Computed properties of Ta3WB4 (P-1)

This crystal was derived from WB (Cmcm) by replacing 75% of the W by Ta in an ordered pattern, then rearranging the Ta and W atoms into a pattern of space group P-1.

Structure relaxed by r2SCAN in the program VASP. Relaxed separately: the machine-learned potential MACE-MPA-0.

Computing times, on virtual CPUs of a shared AMD EPYC server
Method | k-points | One run
r2SCAN (VASP) | 6×6×5 | not given
r2SCAN (GPAW) | 6×6×5 | 12 min on 8 CPUs
MACE-MPA-0 | n/a | under 1 s on 1 CPU
One run is the wall time to compute the 16-atom cell from scratch, at fixed geometry with those k-points, plus any analysis of its bands, orbitals and charges, which differs between methods.

The density of states is a broadened average over interpolated bands, and can be 20% or more from the value at the Fermi level itself. The k-mesh alone can make changes of about 3% in the density of states, so its trend here is hardly resolved.

Formation energy (eV/atom): r2SCAN gives −0.748, MACE-MPA-0 gives −0.728
Volume per atom (Å³): r2SCAN gives 11.01, MACE-MPA-0 gives 11.13
Bulk modulus (GPa): MACE-MPA-0 gives 361
Density of states within 0.4 eV of E_F (states/eV per atom): r2SCAN gives 0.26

It has no band gap in r2SCAN, and the states at the Fermi level are mainly Ta d and W d.

At 0 K, MACE-MPA-0 finds no imaginary vibration at the zone centre. In r2SCAN another ordering, of space group Pm, lies 3 meV/atom lower.

The crystal is triclinic (P-1). Its primitive cell in fractional coordinates:
a, b, c = 5.569, 5.572, 6.515 Å; α, β, γ = 106.93°, 106.94°, 68.58°
B 0.6856 0.4363 0.7803
B 0.1839 0.9378 0.281
B 0.686 0.435 0.2805
B 0.1855 0.939 0.7796
B 0.8143 0.066 0.7203
B 0.3159 0.5644 0.2196
B 0.8139 0.0672 0.2201
B 0.3144 0.5632 0.721
Ta 0.4778 0.23 0.4283
Ta 0.9801 0.7297 0.9263
Ta 0.9792 0.7303 0.4281
Ta 0.022 0.2723 0.0723
Ta 0.5198 0.7726 0.5742
Ta 0.5206 0.7719 0.0725
W 0.4823 0.2315 0.9284
W 0.0176 0.2707 0.5722